Relaxed structures: YSc2Al3N6

In YSc2Al3N6, every Al atom was replaced by Ga or In. Each began in the structure of YSc2Al3N6, and the atoms and the lattice relaxed within its symmetry.

YSc2Al3N6 (P-3m1), relaxed in rVV10 (VASP):
{"group": "P-3m1", "cell": {"a": 3.111, "c": 15.274}, "sites": [["Al", "1a", 0, 0, 0], ["Al", "2d", "1/3", "2/3", 0.1534], ["N", "2c", 0, 0, 0.2274], ["N", "2d", "1/3", "2/3", 0.4013], ["N", "2d", "1/3", "2/3", 0.9235], ["Sc", "2d", "1/3", "2/3", 0.6855], ["Y", "1b", 0, 0, 0.5]]}

YSc2Al3N6 (P-3m1), relaxed in r2SCAN+rVV10 (our DFT code):
{"group": "P-3m1", "cell": {"a": 3.072, "c": 15.105}, "sites": [["Al", "1a", 0, 0, 0], ["Al", "2d", "1/3", "2/3", 0.1528], ["N", "2c", 0, 0, 0.2269], ["N", "2d", "1/3", "2/3", 0.4009], ["N", "2d", "1/3", "2/3", 0.9238], ["Sc", "2d", "1/3", "2/3", 0.6861], ["Y", "1b", 0, 0, 0.5]]}

YSc2Al3N6 (P-3m1), relaxed in rMS-RPBEl (VASP):
{"group": "P-3m1", "cell": {"a": 3.101, "c": 15.216}, "sites": [["Al", "1a", 0, 0, 0], ["Al", "2d", "1/3", "2/3", 0.1528], ["N", "2c", 0, 0, 0.2269], ["N", "2d", "1/3", "2/3", 0.4016], ["N", "2d", "1/3", "2/3", 0.9238], ["Sc", "2d", "1/3", "2/3", 0.6857], ["Y", "1b", 0, 0, 0.5]]}

YSc2Ga3N6 (P-3m1), unstable to distortion according to a learned potential, relaxed in PBEsol (our DFT code):
{"group": "P-3m1", "cell": {"a": 3.137, "c": 15.209}, "sites": [["Ga", "1a", 0, 0, 0], ["Ga", "2d", "1/3", "2/3", 0.1581], ["N", "2c", 0, 0, 0.2351], ["N", "2d", "1/3", "2/3", 0.4033], ["N", "2d", "1/3", "2/3", 0.921], ["Sc", "2d", "1/3", "2/3", 0.6819], ["Y", "1b", 0, 0, 0.5]]}

YSc2Ga3N6 (P-3m1), unstable to distortion according to a learned potential, relaxed in rVV10 (VASP):
{"group": "P-3m1", "cell": {"a": 3.197, "c": 15.486}, "sites": [["Ga", "1a", 0, 0, 0], ["Ga", "2d", "1/3", "2/3", 0.1591], ["N", "2c", 0, 0, 0.2368], ["N", "2d", "1/3", "2/3", 0.4042], ["N", "2d", "1/3", "2/3", 0.9203], ["Sc", "2d", "1/3", "2/3", 0.6807], ["Y", "1b", 0, 0, 0.5]]}

YSc2Ga3N6 (P-3m1), unstable to distortion according to a learned potential, relaxed in r2SCAN+rVV10 (our DFT code):
{"group": "P-3m1", "cell": {"a": 3.139, "c": 15.245}, "sites": [["Ga", "1a", 0, 0, 0], ["Ga", "2d", "1/3", "2/3", 0.1572], ["N", "2c", 0, 0, 0.2339], ["N", "2d", "1/3", "2/3", 0.403], ["N", "2d", "1/3", "2/3", 0.9214], ["Sc", "2d", "1/3", "2/3", 0.6826], ["Y", "1b", 0, 0, 0.5]]}

YSc2Ga3N6 (P-3m1), unstable to distortion according to a learned potential, relaxed in rMS-RPBEl (VASP):
{"group": "P-3m1", "cell": {"a": 3.172, "c": 15.371}, "sites": [["Ga", "1a", 0, 0, 0], ["Ga", "2d", "1/3", "2/3", 0.1579], ["N", "2c", 0, 0, 0.2347], ["N", "2d", "1/3", "2/3", 0.404], ["N", "2d", "1/3", "2/3", 0.921], ["Sc", "2d", "1/3", "2/3", 0.6817], ["Y", "1b", 0, 0, 0.5]]}

YSc2In3N6 (P-3m1), relaxed in PBEsol (our DFT code):
{"group": "P-3m1", "cell": {"a": 3.279, "c": 15.935}, "sites": [["In", "1a", 0, 0, 0], ["In", "2d", "1/3", "2/3", 0.1689], ["N", "2c", 0, 0, 0.2538], ["N", "2d", "1/3", "2/3", 0.4102], ["N", "2d", "1/3", "2/3", 0.9155], ["Sc", "2d", "1/3", "2/3", 0.6701], ["Y", "1b", 0, 0, 0.5]]}

YSc2In3N6 (P-3m1), relaxed in rVV10 (VASP):
{"group": "P-3m1", "cell": {"a": 3.338, "c": 16.231}, "sites": [["In", "1a", 0, 0, 0], ["In", "2d", "1/3", "2/3", 0.1695], ["N", "2c", 0, 0, 0.2551], ["N", "2d", "1/3", "2/3", 0.4108], ["N", "2d", "1/3", "2/3", 0.9151], ["Sc", "2d", "1/3", "2/3", 0.6692], ["Y", "1b", 0, 0, 0.5]]}

YSc2In3N6 (P-3m1), relaxed in r2SCAN+rVV10 (our DFT code):
{"group": "P-3m1", "cell": {"a": 3.285, "c": 15.977}, "sites": [["In", "1a", 0, 0, 0], ["In", "2d", "1/3", "2/3", 0.1679], ["N", "2c", 0, 0, 0.2524], ["N", "2d", "1/3", "2/3", 0.4098], ["N", "2d", "1/3", "2/3", 0.916], ["Sc", "2d", "1/3", "2/3", 0.6708], ["Y", "1b", 0, 0, 0.5]]}

YSc2In3N6 (P-3m1), relaxed in rMS-RPBEl (VASP):
{"group": "P-3m1", "cell": {"a": 3.317, "c": 16.122}, "sites": [["In", "1a", 0, 0, 0], ["In", "2d", "1/3", "2/3", 0.1677], ["N", "2c", 0, 0, 0.2525], ["N", "2d", "1/3", "2/3", 0.4103], ["N", "2d", "1/3", "2/3", 0.916], ["Sc", "2d", "1/3", "2/3", 0.6707], ["Y", "1b", 0, 0, 0.5]]}

YSc2Ga3N6 (P-3m1), held on the lattice of YSc2Al3N6, relaxed in r2SCAN (our DFT code):
{"group": "P-3m1", "cell": {"a": 3.077, "c": 15.128}, "sites": [["Ga", "1a", 0, 0, 0], ["Ga", "2d", "1/3", "2/3", 0.1567], ["N", "2c", 0, 0, 0.2331], ["N", "2d", "1/3", "2/3", 0.4025], ["N", "2d", "1/3", "2/3", 0.9217], ["Sc", "2d", "1/3", "2/3", 0.6831], ["Y", "1b", 0, 0, 0.5]]}

YSc2Ga3N6 (P-3m1), held on the lattice of YSc2Al3N6, relaxed in PBEsol (our DFT code):
{"group": "P-3m1", "cell": {"a": 3.069, "c": 15.067}, "sites": [["Ga", "1a", 0, 0, 0], ["Ga", "2d", "1/3", "2/3", 0.1576], ["N", "2c", 0, 0, 0.2341], ["N", "2d", "1/3", "2/3", 0.4027], ["N", "2d", "1/3", "2/3", 0.9213], ["Sc", "2d", "1/3", "2/3", 0.6825], ["Y", "1b", 0, 0, 0.5]]}

YSc2Ga3N6 (P-3m1), held on the lattice of YSc2Al3N6, relaxed in rVV10 (VASP):
{"group": "P-3m1", "cell": {"a": 3.111, "c": 15.274}, "sites": [["Ga", "1a", 0, 0, 0], ["Ga", "2d", "1/3", "2/3", 0.1582], ["N", "2c", 0, 0, 0.2353], ["N", "2d", "1/3", "2/3", 0.4033], ["N", "2d", "1/3", "2/3", 0.9209], ["Sc", "2d", "1/3", "2/3", 0.6817], ["Y", "1b", 0, 0, 0.5]]}

YSc2Ga3N6 (P-3m1), held on the lattice of YSc2Al3N6, relaxed in r2SCAN+rVV10 (our DFT code):
{"group": "P-3m1", "cell": {"a": 3.072, "c": 15.105}, "sites": [["Ga", "1a", 0, 0, 0], ["Ga", "2d", "1/3", "2/3", 0.1567], ["N", "2c", 0, 0, 0.233], ["N", "2d", "1/3", "2/3", 0.4024], ["N", "2d", "1/3", "2/3", 0.9218], ["Sc", "2d", "1/3", "2/3", 0.6832], ["Y", "1b", 0, 0, 0.5]]}

YSc2Ga3N6 (P-3m1), held on the lattice of YSc2Al3N6, relaxed in rMS-RPBEl (VASP):
{"group": "P-3m1", "cell": {"a": 3.101, "c": 15.217}, "sites": [["Ga", "1a", 0, 0, 0], ["Ga", "2d", "1/3", "2/3", 0.158], ["N", "2c", 0, 0, 0.2342], ["N", "2d", "1/3", "2/3", 0.4035], ["N", "2d", "1/3", "2/3", 0.921], ["Sc", "2d", "1/3", "2/3", 0.682], ["Y", "1b", 0, 0, 0.5]]}
